Tetragonal LaPbAlNbO6 from first principles

This crystal was built from LaPbAlTiO6 (F-43m) by replacing Ti by Nb, then rearranging the Al and Nb atoms into a pattern of space group P4/nmm.

Structure relaxed by r2SCAN in our DFT code. Relaxed separately: PBE (our DFT code) and the machine-learned potential MACE-MPA-0.

Computing times, on virtual CPUs of a shared Intel Xeon (Granite Rapids) server
Method | k-points | One run
r2SCAN (our DFT code) | 6×6×4 | 2.1 min on 4 CPUs
r2SCAN (VASP) | 6×6×4 | not given
PBE (our DFT code) | 6×6×4 | 2.3 min on 2 CPUs
r2SCAN+rVV10 (our DFT code) | 6×6×4 | 1.7 min on 2 CPUs
MACE-MPA-0 | n/a | 1.3 s on 1 CPU
One run is the wall time to compute the 20-atom cell from scratch, at fixed geometry with those k-points, plus any analysis of its bands, orbitals and charges, which differs between methods.

A machine-learned potential finds that this structure, once disturbed, distorts and gains at least 17 meV per atom. The density of states is a broadened average over interpolated bands, and can be 20% or more from the value at the Fermi level itself.

The crystal is tetragonal (P4/nmm). Its primitive cell in POSCAR format:
LaPbAlNbO6
1.0
2.7842 1.6075 -4.5466
-2.7842 4.8224 0
5.5724 3.2172 4.5498
O Al Nb La Pb
12 2 2 2 2
Direct
0.5 0 0.0202
0 0.5 0.4944
0.5 0 0.4944
0 0.5 0.0202
0.75 0.25 0.2573
0.25 0.75 0.7573
0.25 0.75 0.2573
0.75 0.25 0.7573
0.75 0.75 0.2573
0.25 0.25 0.7573
0.25 0.25 0.2573
0.75 0.75 0.7573
0.5 0 0.2573
0 0.5 0.2573
0 0.5 0.7573
0.5 0 0.7573
0 0 0.489
0.5 0.5 0.0256
0 0 0.0377
0.5 0.5 0.477

Method | Formation energy (eV/atom) | Volume per atom (Å³) | Density of states within 0.4 eV of E_F (states/eV per atom)
r2SCAN | −2.820 | 12.22 | 0.25
PBE | −2.550 | 12.47 | 0.27
MACE-MPA-0 | −2.698 | 12.63 | n/a

It has no band gap in r2SCAN, and the states at the Fermi level are mainly Nb d.

At 0 K, MACE-MPA-0 finds it unstable, with imaginary vibration at the zone centre (down to 162i cm⁻¹).